Magnetic moments of NaTi2Ni6O13 (R-3)

The starting structure is that of NaTi8O13 (R-3), with the Ti on one of its sites replaced by Ni.

Method
VASP relaxed the atoms and the lattice in PBE+U, with PBE PAW potentials (O, Na_pv, Ti_pv, Ni_pv), a 520 eV cutoff, Gaussian smearing of 0.05 eV, U = 6.2 eV on Ni d and 4×4×4 k-points along the computed cell's own vectors. r2SCAN was run once at that geometry, with no U, from the same starting spins. The spins are collinear and spin–orbit coupling is left out, so no moment has an orbital part. An atom's moment is the part within a sphere round it, so the atoms' moments needn't add up to the cell's. In a test, such moments on V to Ni lay typically 0.2 to 0.4 μB from measured ordered moments. In a test, a search of spin orders like the one below ended with antiparallel spins for three in four known antiferromagnets, and with parallel ones for seven in eight ferromagnets.

Computing times, on virtual CPUs of a shared server
Method | k-points | Work | Runs | Total CPU time
PBE+U (VASP) | 4×4×4 | 1 cell of 22 atoms, relaxed | 10 | 9 h
r2SCAN (VASP) | 4×4×4 | 1 cell of 22 atoms, fixed geometry | 1 | 35 min
A total includes any relaxation, mostly from another method's geometry, and further runs for band edges, spin states, other properties or references, whose cells and meshes can differ.

In a metal, r2SCAN tends to overstate moments. The PBE+U formation energy is against the pure elements, each relaxed by the same method but with no U on Ni. It includes the fitted corrections of Wang et al. (2021) that the Materials Project uses: −0.687 eV for each O and −2.541 eV for each Ni. In a test on known compounds, such values lay typically 0.05 eV per atom from measured enthalpies, and over 0.18 in one case of ten. It doesn't show whether the crystal is stable against other compounds.

Structure
The crystal is trigonal (R-3). Its 22-atom cell in fractional coordinates:
a, b, c = 6.424, 6.424, 6.424 Å; α, β, γ = 73.54°, 73.54°, 73.54°
O 0 0 0
O 0.1904 0.2369 0.5811
O 0.5811 0.1904 0.2369
O 0.2369 0.5811 0.1904
O 0.8096 0.7631 0.4189
O 0.4189 0.8096 0.7631
O 0.7631 0.4189 0.8096
O 0.3507 0.1945 0.9596
O 0.9596 0.3507 0.1945
O 0.1945 0.9596 0.3507
O 0.6493 0.8055 0.0404
O 0.0404 0.6493 0.8055
O 0.8055 0.0404 0.6493
Na 0.5 0.5 0.5
Ti 0.2728 0.2728 0.2728
Ti 0.7272 0.7272 0.7272
Ni 0.6793 0.1279 0.9363
Ni 0.9363 0.6793 0.1279
Ni 0.1279 0.9363 0.6793
Ni 0.3207 0.8721 0.0637
Ni 0.0637 0.3207 0.8721
Ni 0.8721 0.0637 0.3207

Spin moments in μB, in the same order of atoms:
PBE+U: 0.02 −0.13 −0.13 −0.13 −0.13 −0.13 −0.13 −0.19 −0.19 −0.19 −0.19 −0.19 −0.19 0.00 0.10 0.10 1.51 1.51 1.51 1.51 1.51 1.51
r2SCAN: 0.21 −0.01 −0.01 −0.01 −0.01 −0.01 −0.01 −0.05 −0.05 −0.05 −0.05 −0.05 −0.05 0.00 0.08 0.08 1.15 1.15 1.15 1.15 1.15 1.15

Results
Property | Method and value
Net spin moment of the 22-atom cell | PBE+U gives 7.00 μB, r2SCAN gives 7.00 μB
Formation energy | PBE+U gives −1.717 eV/atom
Volume | PBE+U gives 10.81 Å³ per atom

In PBE+U the state given has parallel spins, and no gap or one of under 0.1 eV. Its spins started with sizes of 0.6 μB on Ti and 1 μB on Ni. The crystal was first relaxed from a start with parallel spins, and two other patterns of signs were then tried at that geometry. The first state is the one given. The nearest other had antiparallel spins that don't cancel, with a net moment of 4.90 μB for this cell, and lay 58 meV per atom of Ni above it. An order that wasn't tried may lie lower. The relaxation kept the symmetry of the atoms and their starting spins. Any distortions of under 0.02 Å were then averaged out.